Relaxed structures: Cu2SSe

Biaxial strain was applied to Cu2SSe in the (100) plane. Positive strain is tensile. Indices refer to the conventional cell of the ordered crystal (Cm). On the hexagonal axes of the simpler crystal in which S and Se aren't told apart, (100) is of the type {10-10}. The atoms and the rest of the lattice relaxed, so that the only stress is the imposed one.

Cu2SSe (P3m1), relaxed in PBEsol (GPAW):
{"group": "P3m1", "cell": {"a": 3.8, "c": 16.906}, "sites": [["Cu", "1b", "1/3", "2/3", 0.2893], ["Cu", "1b", "1/3", "2/3", 0.6116], ["Cu", "1b", "1/3", "2/3", 0.9021], ["Cu", "1c", "2/3", "1/3", 0.0961], ["Cu", "1c", "2/3", "1/3", 0.3838], ["Cu", "1c", "2/3", "1/3", 0.7118], ["S", "1a", 0, 0, 0.0631], ["S", "1a", 0, 0, 0.5718], ["S", "1a", 0, 0, 0.9364], ["Se", "1a", 0, 0, 0.4351], ["Se", "1b", "1/3", "2/3", 0.7587], ["Se", "1c", "2/3", "1/3", 0.2402]]}

Cu2SSe (P3m1), -1% biaxial strain in the (100) plane, relaxed in PBEsol (GPAW):
{"group": "Cm", "cell": {"a": 6.671, "b": 3.761, "c": 16.737, "beta": 90.1}, "sites": [["Cu", "2a", 0.1454, 0.5, 0.7124], ["Cu", "2a", 0.1698, 0.5, 0.0957], ["Cu", "2a", 0.1719, 0.5, 0.3843], ["Cu", "2a", 0.3302, 0, 0.9024], ["Cu", "2a", 0.333, 0, 0.6111], ["Cu", "2a", 0.3498, 0, 0.2888], ["S", "2a", 0.004, 0, 0.5722], ["S", "2a", 0.4998, 0.5, 0.0634], ["S", "2a", 0.4999, 0.5, 0.936], ["Se", "2a", 0.0009, 0, 0.4348], ["Se", "2a", 0.1791, 0.5, 0.2402], ["Se", "2a", 0.3161, 0, 0.7586]]}

Cu2SSe (P3m1), -2% biaxial strain in the (100) plane, relaxed in PBEsol (GPAW):
{"group": "Cm", "cell": {"a": 6.76, "b": 3.723, "c": 16.568, "beta": 90.07}, "sites": [["Cu", "2a", 0.1277, 0.5, 0.7137], ["Cu", "2a", 0.1705, 0.5, 0.0954], ["Cu", "2a", 0.1753, 0.5, 0.3851], ["Cu", "2a", 0.3274, 0, 0.9026], ["Cu", "2a", 0.3329, 0, 0.6102], ["Cu", "2a", 0.3666, 0, 0.2878], ["S", "2a", 0.0078, 0, 0.5727], ["S", "2a", 0.4977, 0.5, 0.0638], ["S", "2a", 0.4999, 0.5, 0.9356], ["Se", "2a", 0, 0, 0.4344], ["Se", "2a", 0.1926, 0.5, 0.2403], ["Se", "2a", 0.3016, 0, 0.7584]]}

Cu2SSe (P3m1), -3% biaxial strain in the (100) plane, relaxed in PBEsol (GPAW):
{"group": "Cm", "cell": {"a": 6.848, "b": 3.685, "c": 16.399, "beta": 90.11}, "sites": [["Cu", "2a", 0.1123, 0.5, 0.2853], ["Cu", "2a", 0.1704, 0.5, 0.9047], ["Cu", "2a", 0.1765, 0.5, 0.614], ["Cu", "2a", 0.3274, 0, 0.0974], ["Cu", "2a", 0.3313, 0, 0.3906], ["Cu", "2a", 0.3827, 0, 0.7134], ["S", "2a", 0.002, 0, 0.0648], ["S", "2a", 0.01, 0, 0.4266], ["S", "2a", 0.4954, 0.5, 0.9358], ["Se", "2a", 0.2062, 0.5, 0.7596], ["Se", "2a", 0.2888, 0, 0.2418], ["Se", "2a", 0.4969, 0.5, 0.5661]]}

Cu2SSe (P3m1), -3% biaxial strain in the (100) plane, other dimensions held, relaxed in PBEsol (GPAW):
{"group": "Cm", "cell": {"a": 6.585, "b": 3.685, "c": 16.399, "beta": 90.02}, "sites": [["Cu", "2a", 0.1447, 0.5, 0.709], ["Cu", "2a", 0.1676, 0.5, 0.0952], ["Cu", "2a", 0.175, 0.5, 0.3841], ["Cu", "2a", 0.3274, 0, 0.903], ["Cu", "2a", 0.3307, 0, 0.6113], ["Cu", "2a", 0.3546, 0, 0.2913], ["S", "2a", 0.0037, 0, 0.5733], ["S", "2a", 0.4966, 0.5, 0.0642], ["S", "2a", 0.4985, 0.5, 0.9354], ["Se", "2a", 0.0021, 0, 0.4346], ["Se", "2a", 0.183, 0.5, 0.2387], ["Se", "2a", 0.3161, 0, 0.7599]]}
